Relaxed structures: NbPSe

In NbPSe, every Nb atom was replaced by V, Sb or Ta. Each began in the structure of NbPSe, and the atoms and the lattice relaxed within its symmetry.

NbPSe (Immm), relaxed in optB86b-vdW (VASP):
{"group": "Immm", "cell": {"a": 3.475, "b": 4.856, "c": 12.507}, "sites": [["Nb", "4i", 0, 0, 0.3842], ["P", "4g", 0, 0.234, 0], ["Se", "4j", 0, 0.5, 0.2876]]}

NbPSe (Immm), relaxed in BEEF-vdW (VASP):
{"group": "Immm", "cell": {"a": 3.496, "b": 4.863, "c": 12.54}, "sites": [["Nb", "4i", 0, 0, 0.3846], ["P", "4g", 0, 0.2369, 0], ["Se", "4j", 0, 0.5, 0.2872]]}

NbPSe (Immm), relaxed in r2SCAN (our DFT code):
{"group": "Immm", "cell": {"a": 3.52, "b": 4.831, "c": 12.417}, "sites": [["Nb", "4i", 0, 0, 0.3841], ["P", "4g", 0, 0.2372, 0], ["Se", "4j", 0, 0.5, 0.2869]]}

NbPSe (Immm), relaxed in HSE06 (our DFT code):
{"group": "Immm", "cell": {"a": 3.483, "b": 4.81, "c": 12.322}, "sites": [["Nb", "4i", 0, 0, 0.3842], ["P", "4g", 0, 0.2342, 0], ["Se", "4j", 0, 0.5, 0.2868]]}

NbPSe (Immm), relaxed in optB88-vdW (CP2K):
{"group": "Immm", "cell": {"a": 3.521, "b": 4.901, "c": 12.514}, "sites": [["Nb", "4i", 0, 0, 0.3841], ["P", "4g", 0, 0.2363, 0], ["Se", "4j", 0, 0.5, 0.2869]]}

VPSe (Immm), spin-polarized, relaxed in BEEF-vdW (VASP):
{"group": "Immm", "cell": {"a": 3.337, "b": 4.721, "c": 11.864}, "sites": [["P", "4g", 0, 0.2424, 0], ["Se", "4j", 0, 0.5, 0.287], ["V", "4i", 0, 0, 0.3836]]}

VPSe (Immm), spin-polarized, relaxed in HSE06 (our DFT code) (doubtful):
{"group": "Immm", "cell": {"a": 3.346, "b": 4.721, "c": 11.533}, "sites": [["P", "4g", 0, 0.2437, 0], ["Se", "4j", 0, 0.5, 0.2891], ["V", "4i", 0, 0, 0.3782]]}

SbPSe (Immm), unstable to distortion according to a learned potential, relaxed in BEEF-vdW (VASP):
{"group": "Immm", "cell": {"a": 3.921, "b": 5.489, "c": 13.945}, "sites": [["P", "4g", 0, 0.1854, 0], ["Sb", "4i", 0, 0, 0.3602], ["Se", "4j", 0, 0.5, 0.2854]]}

SbPSe (Immm), unstable to distortion according to a learned potential, relaxed in r2SCAN (our DFT code):
{"group": "Immm", "cell": {"a": 3.931, "b": 5.365, "c": 13.547}, "sites": [["P", "4g", 0, 0.1903, 0], ["Sb", "4i", 0, 0, 0.3632], ["Se", "4j", 0, 0.5, 0.2836]]}

SbPSe (Immm), unstable to distortion according to a learned potential, relaxed in HSE06 (our DFT code):
{"group": "Immm", "cell": {"a": 3.876, "b": 5.336, "c": 13.497}, "sites": [["P", "4g", 0, 0.1908, 0], ["Sb", "4i", 0, 0, 0.3631], ["Se", "4j", 0, 0.5, 0.2846]]}

TaPSe (Immm), relaxed in optB86b-vdW (VASP):
{"group": "Immm", "cell": {"a": 3.456, "b": 4.91, "c": 12.351}, "sites": [["P", "4g", 0, 0.2391, 0], ["Se", "4j", 0, 0.5, 0.2888], ["Ta", "4i", 0, 0, 0.3833]]}

TaPSe (Immm), relaxed in BEEF-vdW (VASP):
{"group": "Immm", "cell": {"a": 3.482, "b": 4.954, "c": 12.392}, "sites": [["P", "4g", 0, 0.244, 0], ["Se", "4j", 0, 0.5, 0.2885], ["Ta", "4i", 0, 0, 0.3833]]}

TaPSe (Immm), relaxed in r2SCAN (our DFT code):
{"group": "Immm", "cell": {"a": 3.492, "b": 4.909, "c": 12.273}, "sites": [["P", "4g", 0, 0.2441, 0], ["Se", "4j", 0, 0.5, 0.2882], ["Ta", "4i", 0, 0, 0.3831]]}

TaPSe (Immm), relaxed in HSE06 (our DFT code):
{"group": "Immm", "cell": {"a": 3.471, "b": 4.83, "c": 12.295}, "sites": [["P", "4g", 0, 0.234, 0], ["Se", "4j", 0, 0.5, 0.2872], ["Ta", "4i", 0, 0, 0.3841]]}

TaPSe (Immm), relaxed in optB88-vdW (CP2K):
{"group": "Immm", "cell": {"a": 3.502, "b": 4.979, "c": 12.339}, "sites": [["P", "4g", 0, 0.2437, 0], ["Se", "4j", 0, 0.5, 0.2882], ["Ta", "4i", 0, 0, 0.3829]]}

VPSe (Immm), held on the lattice of NbPSe, spin-polarized, relaxed in PBEsol (our DFT code):
{"group": "Immm", "cell": {"a": 3.429, "b": 4.806, "c": 12.397}, "sites": [["P", "4g", 0, 0.2466, 0], ["Se", "4j", 0, 0.5, 0.2831], ["V", "4i", 0, 0, 0.3868]]}

VPSe (Immm), held on the lattice of NbPSe, spin-polarized, relaxed in BEEF-vdW (VASP):
{"group": "Immm", "cell": {"a": 3.496, "b": 4.862, "c": 12.542}, "sites": [["P", "4g", 0, 0.2493, 0], ["Se", "4j", 0, 0.5, 0.282], ["V", "4i", 0, 0, 0.3875]]}

VPSe (Immm), held on the lattice of NbPSe, spin-polarized, relaxed in r2SCAN (our DFT code) (doubtful):
{"group": "Immm", "cell": {"a": 3.52, "b": 4.831, "c": 12.417}, "sites": [["P", "4g", 0, 0.2524, 0], ["Se", "4j", 0, 0.5, 0.2831], ["V", "4i", 0, 0, 0.3797]]}

VPSe (Immm), held on the lattice of NbPSe, spin-polarized, relaxed in HSE06 (our DFT code) (doubtful):
{"group": "Immm", "cell": {"a": 3.482, "b": 4.81, "c": 12.322}, "sites": [["P", "4g", 0, 0.2443, 0], ["Se", "4j", 0, 0.5, 0.2859], ["V", "4i", 0, 0, 0.377]]}
